Crystal record: WV6N7 (R-3)

This crystal was modelled from TaNb6N7 (R-3; itself made from NbN by substitution) by replacing Nb by V, then replacing Ta by W.

How was it computed?
We optimised the atoms and lattice with plane-wave r2SCAN in our DFT code, keeping the symmetry. For comparison we relaxed it with PBEsol (our DFT code) and the machine-learned potential PET-OMat-S.

Computing times, on virtual CPUs of a shared Intel Xeon (Granite Rapids) server
Method | k-points | One run
r2SCAN (our DFT code) | 6×6×6 | 89 s on 1 CPU
r2SCAN (VASP) | 6×6×6 | not given
PBEsol (our DFT code) | 6×6×6 | 52 s on 1 CPU
MS2 (VASP) | 6×6×6 | not given
PET-OMat-S | n/a | under 1 s on 1 CPU
One run is the wall time to compute the 14-atom cell from scratch, at fixed geometry with those k-points, plus any analysis of its bands, orbitals and charges, which differs between methods.

The density of states is a broadened average over interpolated bands, and can be 20% or more from the value at the Fermi level itself.

Where are the atoms?
The crystal is trigonal (R-3). Its primitive cell in extended XYZ format, in Å:
14
Lattice="3.8786 2.2393 2.3824 -3.8786 2.2393 2.3824 0 -4.4786 2.3824" pbc="T T T"
N -2.104 -1.913 3.617
N 2.708 -0.865 3.617
N 0 0 3.574
N -2.708 0.865 3.53
N 2.104 1.913 3.53
N -0.605 2.778 3.617
N 0.605 -2.778 3.53
V 1.499 0.256 2.278
V -0.971 1.17 2.278
V 0.971 -1.17 4.869
V -1.499 -0.256 4.869
V -0.527 -1.426 2.278
V 0.527 1.426 4.869
W 0 0 0

What is known of its stability?
At 0 K, PET-OMat-S finds it unstable, with imaginary vibration at the zone centre (down to 105i cm⁻¹).

What does the calculation predict?
Property | r2SCAN | PBEsol | PET-OMat-S
Formation energy (eV/atom) | −1.005 | −1.030 | −0.900
Volume per atom (Å³) | 8.87 | 8.69 | 9.02
Bulk modulus (GPa) | n/a | n/a | 279
Density of states within 0.4 eV of E_F (states/eV per atom) | 0.67 | 0.68 | n/a

It has no band gap in r2SCAN, and the states at the Fermi level are mainly V d. The tight-binding model GFN1-xTB has no result, as it failed a test of convergence.